Relaxed structures: Ru7Pt

In Ru7Pt, every Pt atom was replaced by Al, Rh or Ir. Each began in the structure of Ru7Pt, and the atoms and the lattice relaxed within its symmetry.

Ru7Pt (P-6m2), relaxed in vdW-DF2 (VASP):
{"group": "P-6m2", "cell": {"a": 2.804, "c": 17.822}, "sites": [["Pt", "1a", 0, 0, 0], ["Ru", "1b", 0, 0, 0.5], ["Ru", "2g", 0, 0, 0.2533], ["Ru", "2h", "1/3", "2/3", 0.1337], ["Ru", "2h", "1/3", "2/3", 0.3763]]}

Ru7Pt (P-6m2), relaxed in r2SCAN+SOC (our DFT code):
{"group": "P-6m2", "cell": {"a": 2.713, "c": 17.24}, "sites": [["Pt", "1a", 0, 0, 0], ["Ru", "1b", 0, 0, 0.5], ["Ru", "2g", 0, 0, 0.2527], ["Ru", "2h", "1/3", "2/3", 0.1324], ["Ru", "2h", "1/3", "2/3", 0.3759]]}

Ru7Al (P-6m2), relaxed in vdW-DF2 (VASP):
{"group": "P-6m2", "cell": {"a": 2.814, "c": 17.299}, "sites": [["Al", "1a", 0, 0, 0], ["Ru", "1b", 0, 0, 0.5], ["Ru", "2g", 0, 0, 0.2474], ["Ru", "2h", "1/3", "2/3", 0.1214], ["Ru", "2h", "1/3", "2/3", 0.3726]]}

Ru7Al (P-6m2), relaxed in r2SCAN+SOC (our DFT code):
{"group": "P-6m2", "cell": {"a": 2.725, "c": 16.859}, "sites": [["Al", "1a", 0, 0, 0], ["Ru", "1b", 0, 0, 0.5], ["Ru", "2g", 0, 0, 0.2486], ["Ru", "2h", "1/3", "2/3", 0.1236], ["Ru", "2h", "1/3", "2/3", 0.3732]]}

Ru7Rh (P-6m2), relaxed in vdW-DF2 (VASP):
{"group": "P-6m2", "cell": {"a": 2.792, "c": 17.656}, "sites": [["Rh", "1a", 0, 0, 0], ["Ru", "1b", 0, 0, 0.5], ["Ru", "2g", 0, 0, 0.2506], ["Ru", "2h", "1/3", "2/3", 0.1279], ["Ru", "2h", "1/3", "2/3", 0.375]]}

Ru7Rh (P-6m2), relaxed in r2SCAN+SOC (our DFT code):
{"group": "P-6m2", "cell": {"a": 2.703, "c": 17.106}, "sites": [["Rh", "1a", 0, 0, 0], ["Ru", "1b", 0, 0, 0.5], ["Ru", "2g", 0, 0, 0.2503], ["Ru", "2h", "1/3", "2/3", 0.1274], ["Ru", "2h", "1/3", "2/3", 0.3748]]}

Ru7Ir (P-6m2), relaxed in vdW-DF2 (VASP):
{"group": "P-6m2", "cell": {"a": 2.797, "c": 17.671}, "sites": [["Ir", "1a", 0, 0, 0], ["Ru", "1b", 0, 0, 0.5], ["Ru", "2g", 0, 0, 0.251], ["Ru", "2h", "1/3", "2/3", 0.1282], ["Ru", "2h", "1/3", "2/3", 0.3753]]}

Ru7Ir (P-6m2), relaxed in r2SCAN+SOC (our DFT code):
{"group": "P-6m2", "cell": {"a": 2.707, "c": 17.126}, "sites": [["Ir", "1a", 0, 0, 0], ["Ru", "1b", 0, 0, 0.5], ["Ru", "2g", 0, 0, 0.2509], ["Ru", "2h", "1/3", "2/3", 0.1278], ["Ru", "2h", "1/3", "2/3", 0.3752]]}
